Monoclinic La4SnAsTe2 from first principles

La4SnAsTe2 was modelled from La4GeAsTe2 (P2/m) by replacing Ge by Sn.

Method
We optimised the atoms and lattice with plane-wave r2SCAN in our DFT code, keeping the symmetry. For comparison we relaxed it with PBEsol (our DFT code) and the machine-learned potential MACE-MPA-0.

Computing times, on virtual CPUs of a shared AMD EPYC server
Method | k-points | One run
r2SCAN (our DFT code) | 5×8×5 | 2.4 min on 1 CPU
r2SCAN (VASP) | 5×8×5 | not given
PBEsol (our DFT code) | 5×8×5 | 86 s on 1 CPU
r2SCAN+rVV10 (our DFT code) | 5×8×5 | 73 s on 2 CPUs
mBEEF (VASP) | 5×8×5 | not given
HSE06 (our DFT code) | 4×7×4 | 3.5 min on 4 CPUs
MACE-MPA-0 | n/a | under 1 s on 1 CPU
One run is the wall time to compute the 8-atom cell from scratch, at fixed geometry with those k-points, plus any analysis of its bands, orbitals and charges, which differs between methods.

The density of states is a broadened average over interpolated bands, and can be 20% or more from the value at the Fermi level itself.

Structure
The crystal is monoclinic, P2/m (No. 10), with a = 7.889 Å, b = 4.555 Å, c = 7.963 Å, β = 109.3°. Its sites are Sn 1a (0, 0, 0); As 1e (1/2, 1/2, 0); Te 1f (0, 1/2, 1/2), 1g (1/2, 0, 1/2); La 2m (0.737, 0, 0.228), 2n (0.251, 1/2, 0.234).

Properties
Method | Formation energy (eV/atom) | Volume per atom (Å³) | Bulk modulus (GPa) | Density of states at E_F (states/eV per atom)
r2SCAN | −1.666 | 33.75 | n/a | 0.34
PBEsol | −1.410 | 32.11 | n/a | 0.37
MACE-MPA-0 | −1.437 | 33.61 | 51 | n/a

It has no band gap in r2SCAN, and the states at the Fermi level are mainly La d. It has none in HSE06 either.

Stability
At 0 K, MACE-MPA-0 finds no imaginary vibration in a supercell of 64 atoms.